Relaxed structures: FePt2Ni5

One point defect at a time was put into FePt2Ni5: Pt-on-Fe antisite; Ni vacancy (site 2 of 3); O interstitial. The perfect cell has 32 atoms. Its lattice was held, and the atoms relaxed.

FePt2Ni5 (Cmmm), spin-polarized, relaxed in r2SCAN:
{"group": "Cmmm", "cell": {"a": 7.284, "b": 7.31, "c": 3.625}, "sites": [["Fe", "2c", 0, 0.5, 0.5], ["Ni", "2d", 0, 0, 0.5], ["Ni", "4f", 0.25, 0.25, 0.5], ["Ni", "4i", 0, 0.2493, 0], ["Pt", "4g", 0.2484, 0, 0]]}

A neutral Pt-on-Fe antisite in FePt2Ni5 (Cmmm), 32-atom cell, spin-polarized, relaxed in r2SCAN:
{"group": "Immm", "cell": {"a": 7.284, "b": 7.31, "c": 14.5}, "sites": [["Fe", "2d", 0, 0.5, 0], ["Fe", "4j", 0, 0.5, 0.2494], ["Ni", "2a", 0, 0, 0], ["Ni", "2c", 0, 0, 0.5], ["Ni", "4i", 0, 0, 0.2519], ["Ni", "8k", 0.25, 0.25, 0.25], ["Ni", "8l", 0, 0.2493, 0.3729], ["Ni", "8l", 0, 0.2518, 0.1269], ["Ni", "8n", 0.2444, 0.2507, 0], ["Pt", "2b", 0, 0.5, 0.5], ["Pt", "8m", 0.2419, 0, 0.1279], ["Pt", "8m", 0.2489, 0, 0.3754]]}

A neutral Pt-on-Fe antisite in FePt2Ni5 (Cmmm), 32-atom cell, spin-polarized, relaxed in PBEsol:
{"group": "Immm", "cell": {"a": 7.216, "b": 7.238, "c": 14.427}, "sites": [["Fe", "2d", 0, 0.5, 0], ["Fe", "4j", 0, 0.5, 0.25], ["Ni", "2a", 0, 0, 0], ["Ni", "2c", 0, 0, 0.5], ["Ni", "4i", 0, 0, 0.2516], ["Ni", "8k", 0.25, 0.25, 0.25], ["Ni", "8l", 0, 0.2492, 0.373], ["Ni", "8l", 0, 0.2526, 0.1264], ["Ni", "8n", 0.2441, 0.2517, 0], ["Pt", "2b", 0, 0.5, 0.5], ["Pt", "8m", 0.2425, 0, 0.1278], ["Pt", "8m", 0.2496, 0, 0.375]]}

A neutral Ni vacancy (site 2 of 3) in FePt2Ni5 (Cmmm), 32-atom cell, spin-polarized, relaxed in r2SCAN:
{"group": "Imm2", "cell": {"a": 7.284, "b": 14.5, "c": 7.31}, "sites": [["Fe", "4d", 0, 0.1235, 0.4962], ["Fe", "4d", 0, 0.3747, 0.4993], ["Ni", "2a", 0, 0, 0.7511], ["Ni", "2b", 0, 0.5, 0.2503], ["Ni", "2b", 0, 0.5, 0.7504], ["Ni", "4d", 0, 0.1232, 0.0065], ["Ni", "4d", 0, 0.2484, 0.7504], ["Ni", "4d", 0, 0.2494, 0.2493], ["Ni", "4d", 0, 0.3749, 0.9979], ["Ni", "8e", 0.248, 0.375, 0.7505], ["Ni", "8e", 0.2482, 0.1253, 0.7498], ["Pt", "4c", 0.2462, 0, 0.0022], ["Pt", "4c", 0.25, 0, 0.4964], ["Pt", "8e", 0.2478, 0.2496, 0]]}

A neutral Ni vacancy (site 2 of 3) in FePt2Ni5 (Cmmm), 32-atom cell, spin-polarized, relaxed in PBEsol:
{"group": "Imm2", "cell": {"a": 7.216, "b": 14.427, "c": 7.238}, "sites": [["Fe", "4d", 0, 0.1245, 0.5027], ["Fe", "4d", 0, 0.3749, 0.5003], ["Ni", "2a", 0, 0, 0.2497], ["Ni", "2b", 0, 0.5, 0.2505], ["Ni", "2b", 0, 0.5, 0.7487], ["Ni", "4d", 0, 0.1234, 0.9947], ["Ni", "4d", 0, 0.2485, 0.2511], ["Ni", "4d", 0, 0.2495, 0.7494], ["Ni", "4d", 0, 0.3754, 0.0012], ["Ni", "8e", 0.2486, 0.3749, 0.2495], ["Ni", "8e", 0.2488, 0.1247, 0.2502], ["Pt", "4c", 0.2461, 0, 0.997], ["Pt", "4c", 0.2474, 0, 0.5047], ["Pt", "8e", 0.2479, 0.2496, 0]]}

A neutral O interstitial in FePt2Ni5 (Cmmm), 32-atom cell, spin-polarized, relaxed in r2SCAN:
{"group": "Imm2", "cell": {"a": 7.284, "b": 14.5, "c": 7.31}, "sites": [["Fe", "2a", 0, 0, 0.5365], ["Fe", "2b", 0, 0.5, 0.5131], ["Fe", "4d", 0, 0.2496, 0.5164], ["Ni", "2a", 0, 0, 0.9923], ["Ni", "2b", 0, 0.5, 0.0197], ["Ni", "4c", 0.2265, 0.5, 0.7688], ["Ni", "4c", 0.2433, 0.5, 0.2633], ["Ni", "4d", 0, 0.128, 0.7644], ["Ni", "4d", 0, 0.137, 0.2624], ["Ni", "4d", 0, 0.2504, 0.015], ["Ni", "4d", 0, 0.3711, 0.7663], ["Ni", "4d", 0, 0.3741, 0.2655], ["Ni", "8e", 0.2471, 0.2492, 0.7654], ["O", "2a", 0, 0, 0.2603], ["Pt", "8e", 0.2472, 0.3745, 0.0161], ["Pt", "8e", 0.2498, 0.3744, 0.5147]]}

A neutral O interstitial in FePt2Ni5 (Cmmm), 32-atom cell, spin-polarized, relaxed in PBEsol:
{"group": "Imm2", "cell": {"a": 7.216, "b": 14.427, "c": 7.238}, "sites": [["Fe", "2a", 0, 0, 0.4865], ["Fe", "2b", 0, 0.5, 0.4647], ["Fe", "4d", 0, 0.2502, 0.4839], ["Ni", "2a", 0, 0, 0.9791], ["Ni", "2b", 0, 0.5, 0.0018], ["Ni", "4c", 0.2269, 0, 0.2332], ["Ni", "4c", 0.2465, 0, 0.736], ["Ni", "4d", 0, 0.1259, 0.7344], ["Ni", "4d", 0, 0.1282, 0.2346], ["Ni", "4d", 0, 0.2496, 0.9866], ["Ni", "4d", 0, 0.364, 0.7369], ["Ni", "4d", 0, 0.3731, 0.2358], ["Ni", "8e", 0.2473, 0.2506, 0.2352], ["O", "2b", 0, 0.5, 0.734], ["Pt", "8e", 0.2474, 0.1257, 0.9837], ["Pt", "8e", 0.2488, 0.1258, 0.4863]]}
